Relaxed structures: Zr3MoRu2Si3

A uniaxial stress strained Zr3MoRu2Si3 along [001]. Positive strain is tensile. Indices refer to the conventional cell of the ordered crystal (Amm2). On the hexagonal axes of the simpler crystal in which Mo and Ru aren't told apart, [001] is of the type <11-20>. The atoms and the rest of the lattice relaxed, so that the only stress is the imposed one.

Zr3MoRu2Si3 (Amm2), -0.5% uniaxial strain along [001], relaxed in r2SCAN (VASP):
{"group": "Amm2", "cell": {"a": 3.508, "b": 11.889, "c": 6.932}, "sites": [["Mo", "2a", 0, 0, 0.2485], ["Ru", "4d", 0, 0.1247, 0.8746], ["Si", "2b", 0.5, 0, 0.9929], ["Si", "4d", 0, 0.168, 0.5023], ["Zr", "2b", 0.5, 0, 0.5904], ["Zr", "4e", 0.5, 0.2019, 0.2072]]}

Zr3MoRu2Si3 (Amm2), -0.5% uniaxial strain along [001], relaxed in PBEsol (VASP):
{"group": "Amm2", "cell": {"a": 3.496, "b": 11.801, "c": 6.881}, "sites": [["Mo", "2a", 0, 0, 0.2485], ["Ru", "4d", 0, 0.1249, 0.8746], ["Si", "2b", 0.5, 0, 0.9924], ["Si", "4d", 0, 0.1679, 0.5024], ["Zr", "2b", 0.5, 0, 0.5903], ["Zr", "4e", 0.5, 0.2023, 0.2073]]}

Zr3MoRu2Si3 (Amm2), -1% uniaxial strain along [001], relaxed in r2SCAN (VASP):
{"group": "Amm2", "cell": {"a": 3.517, "b": 11.897, "c": 6.898}, "sites": [["Mo", "2a", 0, 0, 0.2486], ["Ru", "4d", 0, 0.1247, 0.8747], ["Si", "2b", 0.5, 0, 0.993], ["Si", "4d", 0, 0.1679, 0.5025], ["Zr", "2b", 0.5, 0, 0.5899], ["Zr", "4e", 0.5, 0.2021, 0.207]]}

Zr3MoRu2Si3 (Amm2), -1% uniaxial strain along [001], relaxed in PBEsol (VASP):
{"group": "Amm2", "cell": {"a": 3.505, "b": 11.807, "c": 6.846}, "sites": [["Mo", "2a", 0, 0, 0.2486], ["Ru", "4d", 0, 0.1248, 0.8748], ["Si", "2b", 0.5, 0, 0.9925], ["Si", "4d", 0, 0.1678, 0.5026], ["Zr", "2b", 0.5, 0, 0.5898], ["Zr", "4e", 0.5, 0.2025, 0.2072]]}

Zr3MoRu2Si3 (Amm2), -1.5% uniaxial strain along [001], relaxed in r2SCAN (VASP):
{"group": "Amm2", "cell": {"a": 3.525, "b": 11.905, "c": 6.863}, "sites": [["Mo", "2a", 0, 0, 0.7512], ["Ru", "4d", 0, 0.1246, 0.1251], ["Si", "2b", 0.5, 0, 0.0069], ["Si", "4d", 0, 0.1678, 0.4973], ["Zr", "2b", 0.5, 0, 0.4106], ["Zr", "4e", 0.5, 0.2024, 0.7932]]}

Zr3MoRu2Si3 (Amm2), -1.5% uniaxial strain along [001], relaxed in PBEsol (VASP):
{"group": "Amm2", "cell": {"a": 3.514, "b": 11.814, "c": 6.812}, "sites": [["Mo", "2a", 0, 0, 0.7513], ["Ru", "4d", 0, 0.1247, 0.125], ["Si", "2b", 0.5, 0, 0.0074], ["Si", "4d", 0, 0.1677, 0.4973], ["Zr", "2b", 0.5, 0, 0.4107], ["Zr", "4e", 0.5, 0.2027, 0.793]]}

Zr3MoRu2Si3 (Amm2), -1.5% uniaxial strain along [001], other dimensions held, relaxed in r2SCAN (VASP):
{"group": "Amm2", "cell": {"a": 3.5, "b": 11.88, "c": 6.863}, "sites": [["Mo", "2a", 0, 0, 0.249], ["Ru", "4d", 0, 0.1248, 0.8747], ["Si", "2b", 0.5, 0, 0.9932], ["Si", "4d", 0, 0.1678, 0.5026], ["Zr", "2b", 0.5, 0, 0.5897], ["Zr", "4e", 0.5, 0.2021, 0.2067]]}

Zr3MoRu2Si3 (Amm2), -1.5% uniaxial strain along [001], other dimensions held, relaxed in PBEsol (VASP):
{"group": "Amm2", "cell": {"a": 3.488, "b": 11.791, "c": 6.812}, "sites": [["Mo", "2a", 0, 0, 0.249], ["Ru", "4d", 0, 0.1249, 0.8748], ["Si", "2b", 0.5, 0, 0.9927], ["Si", "4d", 0, 0.1678, 0.5027], ["Zr", "2b", 0.5, 0, 0.5896], ["Zr", "4e", 0.5, 0.2024, 0.2069]]}
